Orthorhombic Li12Au4SO11 from first principles

This crystal was modelled from Li3AuO3 (P42/mnm) by replacing 8.33% of the O by S in an ordered pattern.

PBEsol: plane-wave DFT, gave the structure
MACE-MPA-0: machine-learned potential, relaxed for itself
r2SCAN: meta-GGA DFT, relaxed for itself

Computing times, on virtual CPUs of a shared Intel Xeon (Granite Rapids) server
Method | k-points | One run
PBEsol | 3×3×6 | 3 min on 1 CPU
r2SCAN | 3×3×6 | 1.7 min on 1 CPU
MACE-MPA-0 | n/a | 1.1 s on 1 CPU
One run is the wall time to compute the 28-atom cell from scratch, at fixed geometry with those k-points, plus any analysis of its bands, orbitals and charges, which differs between methods.

The formation energy's elemental references include the S8 molecule.

data_Li12Au4SO11
_symmetry_space_group_name_H-M 'Amm2'
_symmetry_Int_Tables_number 38
_cell_length_a 3.664
_cell_length_b 12.965
_cell_length_c 13.093
_cell_angle_alpha 90
_cell_angle_beta 90
_cell_angle_gamma 90
loop_
_atom_site_label
_atom_site_fract_x
_atom_site_fract_y
_atom_site_fract_z
Li1 0 0.2311 0.3661
Li2 0.5 0.1564 0.2486
Li3 0.5 0.37 0.2698
Li4 0 0.2772 0.1237
Li5 0 0 0.1975
Li6 0.5 0.1631 0.4938
Li7 0 0 0.8323
S1 0.5 0 0.1066
O1 0.5 0 0.8866
O2 0 0.3935 0.0044
O3 0 0.1103 0.2843
O4 0.5 0.2646 0.3778
O5 0.5 0.2314 0.0998
O6 0 0.3909 0.2264
Au1 0 0 0.6201
Au2 0.5 0.3752 0.4887
Au3 0 0 0.3903

At 0 K, PBEsol finds no imaginary vibration at the zone centre. Its PBEsol energy of mixing from Li3AuO3 and Li3AuS3 in the P42/mnm structure is +22 meV/atom.

Method | Band gap (eV) | Formation energy (eV/atom) | Volume per atom (Å³) | Bulk modulus (GPa)
PBEsol | 1.48 | −1.355 | 11.11 | 72
MACE-MPA-0 | n/a | −1.398 | 11.71 | 68
r2SCAN | 1.73 | −1.437 | 11.15 | n/a

In PBEsol the gap is indirect; the valence edge is mainly S p and O p; the conduction edge is mainly Au d and O p.